Relaxed structures: Sc2AlN3

Films of Sc2AlN3 with (10-10) faces were cut to different thicknesses. Each has the bulk's composition, and bare surfaces. Indices refer to the conventional cell of the ordered crystal (P-3m1). On the cubic axes of the simpler crystal in which Sc and Al aren't told apart, (10-10) is of the type {211}. The in-plane lattice was held at the bulk's, and all atoms relaxed.

The (10-10) surface of Sc2AlN3 (P-3m1), 13.4 Å film, relaxed in PBE (Quantum ESPRESSO):
30
Lattice="3.1007 0 0 0 7.5415 0 0 0 25.5499" pbc="T T F"
Sc 0 2.309 6.692
N 0 6.774 6.726
N 1.55 3.52 7.223
Al 1.55 7.419 7.6
Sc 0 5.149 7.984
N 0 1.229 8.414
N 1.55 6.367 9.203
Sc 1.55 2.487 9.279
N 0 3.785 10.079
Al 0 7.532 10.162
Sc 1.55 5.075 10.904
N 1.55 1.119 11.005
Sc 0 2.457 11.936
N 0 6.407 11.873
Al 1.55 0 12.775
N 1.55 3.771 12.775
Sc 0 5.085 13.614
N 0 1.134 13.676
N 1.55 6.422 14.545
Sc 1.55 2.467 14.646
Al 0 0.01 15.388
N 0 3.757 15.471
N 1.55 1.175 16.347
Sc 1.55 5.054 16.271
N 0 6.312 17.136
Sc 0 2.393 17.566
Al 1.55 0.123 17.95
N 1.55 4.022 18.327
N 0 0.768 18.824
Sc 0 5.232 18.858
